Crystal record: Na2InBiCl6 (R3)

This crystal was built from K2InBiBr6 (R3) by replacing K by Na, then replacing Br by Cl.

How was it computed?
The geometry is from r2SCAN (VASP, 450 eV cutoff) under symmetry constraints. Values from the hybrid HSE06 (VASP) and PBEsol (GPAW) follow a separate relaxation.

Computing times, on virtual CPUs of a shared Intel Xeon server
Method | k-points | One run
r2SCAN (VASP) | 4×4×4 | not given
r2SCAN (GPAW) | 4×4×4 | 6.1 min on 2 CPUs
PBEsol (GPAW) | 4×4×4 | 1.8 min on 2 CPUs
MGGAC (VASP) | 4×4×4 | not given
rSCAN (GPAW) | 4×4×4 | 7.8 min on 2 CPUs
HSE06 (VASP) | 2×2×2 | not given
M05 (VASP) | 2×2×2 | not given
One run is the wall time to compute the 10-atom cell from scratch, at fixed geometry with those k-points, plus any analysis of its bands, orbitals and charges, which differs between methods. Semilocal runs correct the energies, forces and stresses of HSE06 (VASP) for a coarse k-mesh, and a single run's time leaves them out.

Spin-orbit coupling is left out of the properties listed below, though the crystal holds Bi. The HSE06 k-mesh is coarse, which can put its gap about 0.05 eV off.

What does the calculation predict?
Property | r2SCAN | HSE06 | PBEsol
Band gap (eV) | 3.35 | 3.83 | 2.65
Formation energy (eV/atom) | −1.483 | −1.353 | −1.323
Volume per atom (Å³) | 28.79 | 29.98 | 28.54
Harmonic-mean electron mass (m_e) | 1.734 | 1.243 | 1.247

In r2SCAN the gap is indirect; the valence edge is mainly Cl p and In s. Local-orbital LDA in the program SIESTA disagrees on the volume per atom, giving 25.89 Å³. M05 typically makes a semiconductor's gap 0.8 eV too wide. The hybrid M05 in the program VASP disagrees on the band gap, giving 4.91 eV.

What is known of its stability?
At 0 K, the machine-learned potential PET-OMat-S finds no imaginary vibration in a supercell of 80 atoms.

Where are the atoms?
The crystal is trigonal (R3). Its primitive cell in POSCAR format:
Na2InBiCl6
1.0
3.596 2.0762 6.4276
-3.596 2.0762 6.4276
0 -4.1523 6.4276
Na Cl In Bi
2 6 1 1
Direct
0.9836 0.9836 0.9836
0.4997 0.4997 0.4997
0.9017 0.2193 0.5768
0.2193 0.5768 0.9017
0.5768 0.9017 0.2193
0.334 0.1432 0.7032
0.1432 0.7032 0.334
0.7032 0.334 0.1432
0.7835 0.7835 0.7835
0.3024 0.3024 0.3024